Relaxed structures: MgAl2O4

In MgAl2O4, one Al atom in 8 was replaced by Cr, Ag or Pt. All runs used one cell of 28 atoms, in which the atoms and the lattice relaxed.

MgAl2O4 (I41/amd), relaxed in N12 (VASP):
{"group": "I4_1/amd", "origin": 2, "cell": {"a": 5.668, "c": 8.023}, "sites": [["Al", "8c", 0, 0, 0], ["Mg", "4b", 0, 0.25, 0.375], ["O", "16h", 0, 0.0268, 0.7636]]}

Cr substituting for Al in MgAl2O4 (I41/amd), 1 in 8, spin-polarized, relaxed in r2SCAN (VASP):
{"group": "P2/m", "cell": {"a": 5.753, "b": 5.723, "c": 8.11, "beta": 90.44}, "sites": [["Al", "1a", 0, 0, 0], ["Al", "1f", 0, 0.5, 0.5], ["Al", "1h", 0.5, 0.5, 0.5], ["Al", "4o", 0.2461, 0.2506, 0.252], ["Cr", "1d", 0.5, 0, 0], ["Mg", "2m", 0.2503, 0, 0.6238], ["Mg", "2n", 0.2515, 0.5, 0.8732], ["O", "2m", 0.0239, 0, 0.237], ["O", "2m", 0.4658, 0, 0.2449], ["O", "2n", 0.0249, 0.5, 0.2657], ["O", "2n", 0.4705, 0.5, 0.2638], ["O", "4o", 0.2407, 0.2282, 0.0167], ["O", "4o", 0.2495, 0.2781, 0.4872]]}

Cr substituting for Al in MgAl2O4 (I41/amd), 1 in 8, spin-polarized, relaxed in PBEsol (VASP):
{"group": "P2/m", "cell": {"a": 5.765, "b": 5.738, "c": 8.131, "beta": 90.41}, "sites": [["Al", "1a", 0, 0, 0], ["Al", "1f", 0, 0.5, 0.5], ["Al", "1h", 0.5, 0.5, 0.5], ["Al", "4o", 0.2466, 0.2505, 0.2516], ["Cr", "1d", 0.5, 0, 0], ["Mg", "2m", 0.2502, 0, 0.6243], ["Mg", "2n", 0.252, 0.5, 0.8735], ["O", "2m", 0.0241, 0, 0.2369], ["O", "2m", 0.4665, 0, 0.2434], ["O", "2n", 0.0249, 0.5, 0.2652], ["O", "2n", 0.4707, 0.5, 0.2638], ["O", "4o", 0.2421, 0.2272, 0.0164], ["O", "4o", 0.2496, 0.2778, 0.4872]]}

Cr substituting for Al in MgAl2O4 (I41/amd), 1 in 8, spin-polarized, relaxed in N12 (VASP):
{"group": "P2/m", "cell": {"a": 5.704, "b": 5.677, "c": 8.051, "beta": 90.39}, "sites": [["Al", "1a", 0, 0, 0], ["Al", "1f", 0, 0.5, 0.5], ["Al", "1h", 0.5, 0.5, 0.5], ["Al", "4o", 0.247, 0.2505, 0.2514], ["Cr", "1d", 0.5, 0, 0], ["Mg", "2m", 0.2498, 0, 0.6238], ["Mg", "2n", 0.2512, 0.5, 0.8731], ["O", "2m", 0.0243, 0, 0.2368], ["O", "2m", 0.4671, 0, 0.244], ["O", "2n", 0.0252, 0.5, 0.2654], ["O", "2n", 0.4713, 0.5, 0.2638], ["O", "4o", 0.2413, 0.228, 0.0164], ["O", "4o", 0.2496, 0.2777, 0.4869]]}

Cr substituting for Al in MgAl2O4 (I41/amd), 1 in 8, spin-polarized, relaxed in HSE06 (VASP):
{"group": "P2/m", "cell": {"a": 5.75, "b": 5.722, "c": 8.11, "beta": 90.41}, "sites": [["Al", "1a", 0, 0, 0], ["Al", "1f", 0, 0.5, 0.5], ["Al", "1h", 0.5, 0.5, 0.5], ["Al", "4o", 0.2462, 0.2505, 0.2519], ["Cr", "1d", 0.5, 0, 0], ["Mg", "2m", 0.2505, 0, 0.6238], ["Mg", "2n", 0.2511, 0.5, 0.8735], ["O", "2m", 0.024, 0, 0.237], ["O", "2m", 0.4661, 0, 0.2439], ["O", "2n", 0.0252, 0.5, 0.2657], ["O", "2n", 0.4706, 0.5, 0.2638], ["O", "4o", 0.2416, 0.2274, 0.0166], ["O", "4o", 0.2495, 0.2782, 0.487]]}

Ag substituting for Al in MgAl2O4 (I41/amd), 1 in 8, spin-polarized, relaxed in r2SCAN (VASP):
{"group": "P2/m", "cell": {"a": 5.826, "b": 5.747, "c": 8.171, "beta": 91.31}, "sites": [["Ag", "1d", 0.5, 0, 0], ["Al", "1a", 0, 0, 0], ["Al", "1f", 0, 0.5, 0.5], ["Al", "1h", 0.5, 0.5, 0.5], ["Al", "4o", 0.2386, 0.2517, 0.2557], ["Mg", "2m", 0.2521, 0, 0.6214], ["Mg", "2n", 0.2539, 0.5, 0.8713], ["O", "2m", 0.0162, 0, 0.2378], ["O", "2m", 0.4518, 0, 0.2615], ["O", "2n", 0.0208, 0.5, 0.269], ["O", "2n", 0.4666, 0.5, 0.2647], ["O", "4o", 0.2241, 0.2384, 0.0231], ["O", "4o", 0.2481, 0.2803, 0.4884]]}

Ag substituting for Al in MgAl2O4 (I41/amd), 1 in 8, spin-polarized, relaxed in PBEsol (VASP):
{"group": "P2/m", "cell": {"a": 5.829, "b": 5.759, "c": 8.212, "beta": 91.28}, "sites": [["Ag", "1d", 0.5, 0, 0], ["Al", "1a", 0, 0, 0], ["Al", "1f", 0, 0.5, 0.5], ["Al", "1h", 0.5, 0.5, 0.5], ["Al", "4o", 0.2389, 0.2514, 0.2557], ["Mg", "2m", 0.2522, 0, 0.6216], ["Mg", "2n", 0.2539, 0.5, 0.871], ["O", "2m", 0.0159, 0, 0.2375], ["O", "2m", 0.4518, 0, 0.2615], ["O", "2n", 0.0205, 0.5, 0.2693], ["O", "2n", 0.4667, 0.5, 0.2646], ["O", "4o", 0.224, 0.2379, 0.0226], ["O", "4o", 0.2482, 0.28, 0.4884]]}

Ag substituting for Al in MgAl2O4 (I41/amd), 1 in 8, spin-polarized, relaxed in N12 (VASP):
{"group": "P2/m", "cell": {"a": 5.78, "b": 5.706, "c": 8.121, "beta": 91.34}, "sites": [["Ag", "1d", 0.5, 0, 0], ["Al", "1a", 0, 0, 0], ["Al", "1f", 0, 0.5, 0.5], ["Al", "1h", 0.5, 0.5, 0.5], ["Al", "4o", 0.2377, 0.2516, 0.2562], ["Mg", "2m", 0.2527, 0, 0.621], ["Mg", "2n", 0.2531, 0.5, 0.8714], ["O", "2m", 0.015, 0, 0.2382], ["O", "2m", 0.4505, 0, 0.263], ["O", "2n", 0.02, 0.5, 0.2698], ["O", "2n", 0.4668, 0.5, 0.2646], ["O", "4o", 0.2217, 0.2392, 0.0235], ["O", "4o", 0.2481, 0.2802, 0.4886]]}

Pt substituting for Al in MgAl2O4 (I41/amd), 1 in 8, spin-polarized, relaxed in r2SCAN (VASP):
28
Lattice="-4.0318 0.0133 4.0911 -4.1049 -0.0705 -4.1656 -0.0563 -8.1309 -0.0839" pbc="T T T"
Pt -3.134 -7.168 -3.195
O -2.96 -5.114 -2.952
O -5.246 -3.032 -3.047
Mg -6.139 -6.136 -2.174
Mg -2.088 -2.075 -2.106
O -5.229 -1.179 -1.254
Al -1.082 -7.133 -1.112
Al -5.122 -3.096 -1.108
O -2.939 -6.945 -0.957
Al -3.067 -5.086 -1.027
O -5.015 -5.014 -0.961
O -3.2 -3.183 -0.959
O -0.976 -0.947 -0.957
Mg -8.155 -4.117 -0.109
Mg -4.105 -0.057 -0.041
O -7.284 -1.078 0.737
O -1.035 -7.28 0.793
O -4.998 -3.161 0.832
O -3.173 -4.931 0.882
Al -5.075 -5.055 0.985
Al -3.069 -3.061 0.975
Al -1.063 -1.067 0.966
O -5.159 -6.973 1.073
O -2.966 -1.191 1.069
O -3.256 -7.309 2.824
O -5.163 -5.175 2.908
O -2.939 -2.939 2.91
Al -3.072 -1.036 2.977

Pt substituting for Al in MgAl2O4 (I41/amd), 1 in 8, spin-polarized, relaxed in PBEsol (VASP):
28
Lattice="-4.0432 0.0122 4.1005 -4.1128 -0.0687 -4.1715 -0.0555 -8.1563 -0.0809" pbc="T T T"
Pt -3.139 -7.189 -3.197
O -2.968 -5.14 -2.958
O -5.255 -3.04 -3.05
Mg -6.148 -6.153 -2.171
Mg -2.092 -2.077 -2.107
O -5.24 -1.181 -1.252
Al -1.083 -7.155 -1.111
Al -5.133 -3.105 -1.106
O -2.947 -6.969 -0.96
Al -3.075 -5.103 -1.028
O -5.026 -5.029 -0.96
O -3.206 -3.192 -0.96
O -0.976 -0.949 -0.957
Mg -8.175 -4.133 -0.105
Mg -4.118 -0.057 -0.041
O -7.298 -1.07 0.746
O -1.031 -7.3 0.801
O -5.012 -3.17 0.838
O -3.18 -4.949 0.888
Al -5.089 -5.073 0.989
Al -3.077 -3.071 0.98
Al -1.064 -1.069 0.971
O -5.178 -6.997 1.078
O -2.974 -1.192 1.071
O -3.262 -7.329 2.839
O -5.178 -5.193 2.916
O -2.948 -2.949 2.919
Al -3.079 -1.039 2.988

Pt substituting for Al in MgAl2O4 (I41/amd), 1 in 8, spin-polarized, relaxed in N12 (VASP):
28
Lattice="-4.0034 0.0121 4.0608 -4.0721 -0.0683 -4.1309 -0.0553 -8.0748 -0.0803" pbc="T T T"
Pt -3.109 -7.118 -3.166
O -5.206 -3.01 -3.022
O -2.934 -5.074 -2.928
Mg -6.094 -6.093 -2.155
Mg -2.072 -2.063 -2.087
O -5.186 -1.171 -1.238
Al -1.072 -7.084 -1.1
Al -5.083 -3.074 -1.095
Al -3.046 -5.053 -1.02
O -4.979 -4.978 -0.952
O -0.971 -0.938 -0.953
O -2.918 -6.896 -0.943
O -3.174 -3.162 -0.95
Mg -8.094 -4.085 -0.103
Mg -4.072 -0.056 -0.036
O -7.231 -1.074 0.737
O -1.027 -7.231 0.792
O -4.959 -3.139 0.831
O -3.148 -4.898 0.878
Al -5.036 -5.019 0.983
Al -3.046 -3.04 0.97
Al -1.057 -1.061 0.957
O -5.121 -6.924 1.067
O -2.945 -1.182 1.062
O -3.231 -7.259 2.803
O -5.122 -5.143 2.893
O -2.919 -2.918 2.89
Al -3.047 -1.027 2.961

Pt substituting for Al in MgAl2O4 (I41/amd), 1 in 8, spin-polarized, relaxed in HSE06 (VASP):
28
Lattice="-4.0324 0.0132 4.0928 -4.1019 -0.0642 -4.1638 -0.0501 -8.123 -0.0777" pbc="T T T"
Pt -3.126 -7.157 -3.188
O -2.961 -5.122 -2.954
O -5.24 -3.021 -3.042
Mg -6.135 -6.126 -2.172
Mg -2.084 -2.072 -2.102
O -5.224 -1.171 -1.249
Al -1.075 -7.125 -1.106
Al -5.118 -3.089 -1.103
O -2.933 -6.938 -0.957
Al -3.065 -5.082 -1.025
O -5.011 -5.007 -0.957
O -3.197 -3.179 -0.956
O -0.971 -0.946 -0.951
Mg -8.151 -4.106 -0.103
Mg -4.1 -0.052 -0.034
O -7.274 -1.055 0.748
O -1.016 -7.268 0.802
O -4.995 -3.156 0.836
O -3.172 -4.925 0.885
Al -5.074 -5.049 0.987
Al -3.067 -3.057 0.979
Al -1.059 -1.064 0.97
O -5.167 -6.969 1.078
O -2.961 -1.188 1.073
O -3.251 -7.298 2.837
O -5.162 -5.167 2.909
O -2.936 -2.934 2.914
Al -3.068 -1.032 2.982
